Tetragonal Pb4CaO5 from first principles

This crystal was built from Sr4CaO5 (I4/m) by replacing Sr by Pb.

VASP relaxed the cell in r2SCAN, with PBE PAW potentials (O, Ca_sv, Pb_d), a 520 eV cutoff, Gaussian smearing of 0.02 eV. That geometry also served for the hybrid HSE06 (VASP). A copy was also relaxed with PBEsol (VASP) and the machine-learned potential MACE-MPA-0.

Computing times, on virtual CPUs of a shared AMD EPYC server
Method | k-points | One run
r2SCAN (VASP) | 6×6×6 | not given
PBEsol (VASP) | 6×6×6 | not given
LAK (VASP) | 6×6×6 | not given
TASK (GPAW) | 6×6×6 | 18 min on 8 CPUs
B1WC (VASP) | 3×3×3 | not given
HSE06 (VASP) | 3×3×3 | not given
MACE-MPA-0 | n/a | under 1 s on 1 CPU
One run is the wall time to compute the 10-atom cell from scratch, at fixed geometry with those k-points, plus any analysis of its bands, orbitals and charges, which differs between methods.

An atom moved by 1.0 Å as the cell relaxed, so its bonds may not be those that it was built with. The cell's proportions changed by 27% as it relaxed. A machine-learned potential finds that this structure, once disturbed, distorts and gains at least 33 meV per atom. Spin-orbit coupling is left out of the properties listed below, though the crystal holds Pb.

Tetragonal, I4/m (No. 87), with a = 9.094 Å, c = 4.481 Å
O 2b (0, 0, 1/2), 8h (0.202, 0.161, 0)
Ca 2a (0, 0, 0)
Pb 8h (0.224, 0.402, 0)

Ca has 6 O at 2.24 to 2.35 Å; Pb has 4 O at 2.20 to 2.67 Å.

At 0 K, PBEsol in the program Quantum ESPRESSO finds it unstable, with imaginary vibration at the zone centre (down to 26i cm⁻¹).

Property | r2SCAN | HSE06 | PBEsol | MACE-MPA-0
Band gap (eV) | 0.95 | 1.40 | 0.54 | n/a
Formation energy (eV/atom) | −1.587 | n/a | −1.462 | −1.551
Volume per atom (Å³) | 18.53 | n/a | 17.97 | 19.21
Bulk modulus (GPa) | 46 | n/a | 45 | 49
Harmonic-mean electron mass (m_e) | 0.207 | n/a | 0.165 | n/a
Harmonic-mean hole mass (m_e) | 0.65 | n/a | 0.47 | n/a

In r2SCAN the gap is direct; the valence edge is mainly O p; the conduction edge is mainly Pb p. Local-orbital PBEsol+D3 in the program SIESTA has no result, as it relaxes the crystal to another structure.